Computed properties of Hf3Zr2TiAu3Cu3 (Cmm2)

Hf3Zr2TiAu3Cu3 was derived from HfTiAuCu (P4mm) by replacing 66.7% of the Ti by Zr in an ordered pattern.

The geometry is from r2SCAN (500 eV cutoff) under symmetry constraints. Values from the hybrid HSE06 and PBEsol follow a separate relaxation.

Computing times, on virtual CPUs of a shared AMD EPYC server
Method | k-points | One run
r2SCAN | 7×5×7 | 3.1 min on 1 CPU
PBEsol | 7×5×7 | 2 min on 1 CPU
r2SCAN+rVV10 | 7×5×7 | 1.8 min on 1 CPU
HSE06 | 7×5×7 | 73 s on 16 CPUs
One run is the wall time to compute the 12-atom cell from scratch, at fixed geometry with those k-points, plus any analysis of its bands, orbitals and charges, which differs between methods.

HSE06 tends to make a metal's bands too wide and its moments too large, so a GGA is often nearer to measurement. The density of states is a broadened average over interpolated bands, and can be 20% or more from the value at the Fermi level itself.

{"space_group": "Cmm2 (No. 35)", "abc_angstrom": [4.763, 14.29, 6.285], "angles": [90, 90, 90], "sites": [["Zr", "4e", 0, 0.1659, 0.2927], ["Ti", "2b", 0, 0.5, 0.2849], ["Cu", "4e", 0, 0.1685, 0.7649], ["Cu", "2b", 0, 0.5, 0.7564], ["Hf", "4e", 0, 0.3362, 0.9885], ["Hf", "2a", 0, 0, 0.9904], ["Au", "4e", 0, 0.3377, 0.535], ["Au", "2a", 0, 0, 0.5335]]}

Property | Method and value
Formation energy (eV/atom) | r2SCAN gives −0.353, HSE06 gives −0.344, PBEsol gives −0.348
Volume per atom (Å³) | r2SCAN gives 17.83, HSE06 gives 17.97, PBEsol gives 17.39
Bulk modulus (GPa) | PBEsol gives 145
Density of states within 0.4 eV of E_F (states/eV per atom) | r2SCAN gives 0.51, HSE06 gives 0.43, PBEsol gives 0.54
Shear modulus (GPa) | PBEsol gives 62

It has no band gap in r2SCAN. It has none in HSE06 either. The machine-learned potential SevenNet-0 disagrees on the shear modulus, giving 20 GPa.

At 0 K, r2SCAN finds no imaginary vibration at the zone centre. Its r2SCAN energy of mixing from HfTiAuCu and HfZrAuCu in the P4mm structure is +9 meV/atom.